Relaxed structures: PbGeS3

One point defect at a time was put into a sheet of PbGeS3: Ge vacancy; Pb vacancy. The perfect cell has 20 atoms. Its lattice was held, and the atoms relaxed.

A sheet of PbGeS3, relaxed in PBEsol (GPAW):
20
Lattice="10.3142 0 0 0 6.8266 0 0 0 20.2078" pbc="T T F"
S 7.413 2.054 6.478
S 8.058 5.467 6.478
Ge 7.332 0.269 7.847
Ge 8.14 3.682 7.847
S 10.243 3.318 8.481
S 5.228 6.731 8.481
Pb 4.402 2.603 9.199
Pb 0.755 6.017 9.199
S 8.489 0.242 9.734
S 6.983 3.655 9.734
S 1.826 1.639 10.473
S 3.331 5.052 10.473
Pb 9.559 2.691 11.009
Pb 5.912 6.104 11.009
S 5.086 1.977 11.727
S 0.071 5.39 11.727
Ge 2.982 1.612 12.361
Ge 2.175 5.025 12.361
S 2.256 3.241 13.73
S 2.901 6.654 13.73

A neutral Pb vacancy in a sheet of PbGeS3, 20-atom cell, relaxed in PBEsol (GPAW):
19
Lattice="10.3142 0 0 0 6.8266 0 0 0 20.2078" pbc="T T F"
S 8.008 5.554 6.417
S 8.152 2.091 6.53
Ge 7.479 0.376 7.819
Ge 8.269 3.881 7.891
S 5.293 0.092 8.194
S 0.112 4.017 8.516
Pb 4.363 2.644 8.902
S 6.876 3.645 9.581
S 8.329 0.469 9.88
Pb 0.294 6.017 10.081
S 1.557 1.477 10.404
S 2.97 4.873 10.372
Pb 5.689 6.044 10.755
S 4.978 1.949 11.408
Ge 2.959 1.409 12.165
S 0.014 5.142 12.411
Ge 2.206 4.795 12.469
S 3.272 6.467 13.537
S 2.462 2.962 13.719
